Computed properties of CaPb2MoO6 (C2/m)

CaPb2MoO6 was modelled from Ca3WO6 (C2/m) by replacing 66.7% of the Ca by Pb in an ordered pattern, then replacing W by Mo.

Structure relaxed by HSE06 in our DFT code. Relaxed separately: r2SCAN (our DFT code), the machine-learned potential PET-OMat-S and MS-PBEl (VASP).

Computing times, on virtual CPUs of a shared AMD EPYC server
Method | k-points | One run
HSE06 (our DFT code) | 5×5×5 | 76 s on 2 CPUs
r2SCAN (our DFT code) | 5×5×5 | 54 s on 1 CPU
MS-PBEl (VASP) | 5×5×5 | not given
PET-OMat-S | n/a | under 1 s on 1 CPU
One run is the wall time to compute the 10-atom cell from scratch, at fixed geometry with those k-points, plus any analysis of its bands, orbitals and charges, which differs between methods.

A machine-learned potential finds that this structure, once disturbed, distorts and gains at least 10 meV per atom. Spin-orbit coupling is left out of the properties listed below, though the crystal holds Pb. MS-PBEl is a meta-GGA “made simple”, meant for molecules on metals. MS-PBEl typically makes a semiconductor's gap 0.7 eV too narrow.

Monoclinic, C2/m (No. 12), with a = 9.831 Å, b = 5.768 Å, c = 6.028 Å, β = 123.9°
O 4i (0.284, 0, 0.205), 8j (0.059, 0.263, 0.338)
Ca 2a (0, 0, 0)
Pb 4i (0.242, 0, 0.704)
Mo 2d (0, 1/2, 1/2)

Ca has 6 O at 2.34 Å; Mo has 6 O at 1.86 to 1.95 Å; Pb has 4 O at 2.45 to 2.51 Å.

At 0 K, HSE06 finds it unstable, with imaginary vibration at the zone centre (down to 50i cm⁻¹).

Property | Method and value
Band gap (eV) | HSE06 gives 2.28, r2SCAN gives 1.56, MS-PBEl gives 1.47
Formation energy (eV/atom) | HSE06 gives −1.832, r2SCAN gives −2.061, MS-PBEl gives −1.778
Volume per atom (Å³) | HSE06 gives 14.18, r2SCAN gives 14.16, PET-OMat-S gives 14.59, MS-PBEl gives 14.64
Bulk modulus (GPa) | PET-OMat-S gives 97
Harmonic-mean electron mass (m_e) | r2SCAN gives 0.851, MS-PBEl gives 0.847
Harmonic-mean hole mass (m_e) | r2SCAN gives 0.75
Shear modulus (GPa) | PET-OMat-S gives 37
Debye temperature from elasticity (K) | PET-OMat-S gives 306

In HSE06 the gap is indirect.